GeZr3C3Sn (Pmm2)

GeZr3C3Sn was built from GeSi3C3Sn (Pmm2; itself made from SiC by substitution) by replacing Si by Zr.

How was it computed?
Structure relaxed by r2SCAN+rVV10 in our DFT code. Also run on that structure: the hybrid HSE06 (our DFT code). Relaxed separately: rVV10 (our DFT code).

Computing times, on virtual CPUs of a shared AMD EPYC server
Method | k-points | One run
r2SCAN+rVV10 (our DFT code) | 10×10×3 | 1.7 min on 1 CPU
rVV10 (our DFT code) | 10×10×3 | 78 s on 1 CPU
HLE17 (VASP) | 10×10×3 | not given
SCAN (VASP) | 10×10×3 | not given
HSE06 (our DFT code) | 8×8×3 | 2.1 min on 4 CPUs
One run is the wall time to compute the 8-atom cell from scratch, at fixed geometry with those k-points, plus any analysis of its bands, orbitals and charges, which differs between methods.

An atom moved by 0.9 Å as the cell relaxed, so its bonds may not be those that it was built with. The cell's proportions changed by 29% as it relaxed. A machine-learned potential finds that this structure, once disturbed, distorts and gains at least 44 meV per atom. The formation energy's elemental references include diamond-cubic C. HSE06 tends to make a metal's bands too wide and its moments too large, so a GGA is often nearer to measurement. The density of states is a broadened average over interpolated bands, and can be 20% or more from the value at the Fermi level itself.

What does the calculation predict?
Property | r2SCAN+rVV10 | HSE06 | rVV10
Formation energy (eV/atom) | −0.111 | n/a | −0.049
Volume per atom (Å³) | 18.75 | n/a | 19.42
Density of states at E_F (states/eV per atom) | 0.44 | 0.32 | 0.48
Highest phonon at Γ (cm⁻¹) | 664 | n/a | 634

It has no band gap in r2SCAN+rVV10. It has none in HSE06 either.

What is known of its stability?
At 0 K, r2SCAN+rVV10 finds no imaginary vibration at the zone centre, though rVV10 finds it unstable against strain.

Where are the atoms?
The crystal is orthorhombic (Pmm2). Its primitive cell in POSCAR format:
GeZr3C3Sn
1.0
3.6317 0 0
0 3.5264 0
0 0 11.7101
C Zr Ge Sn
3 3 1 1
Direct
0 0 0.0003
0.5 0.5 0.2173
0.5 0.5 0.7805
0 0.5 0.6856
0.5 0 0.8916
0 0.5 0.108
0 0 0.4933
0.5 0 0.3233